Relaxed structures: PrBiTe2Cl2

In PrBiTe2Cl2, every Te atom was replaced by S or Se. Each began in the structure of PrBiTe2Cl2, and the atoms and the lattice relaxed within its symmetry.

PrBiSe2Cl2 (P4mm), held on the lattice of PrBiTe2Cl2, spin-polarized, relaxed in PBE+D3(BJ) (VASP):
{"group": "P4mm", "cell": {"a": 4.459, "c": 8.245}, "sites": [["Bi", "1a", 0, 0, 0.6923], ["Cl", "2c", 0, 0.5, 0.0354], ["Pr", "1b", 0.5, 0.5, 0.2386], ["Se", "1a", 0, 0, 0.3676], ["Se", "1b", 0.5, 0.5, 0.6306]]}
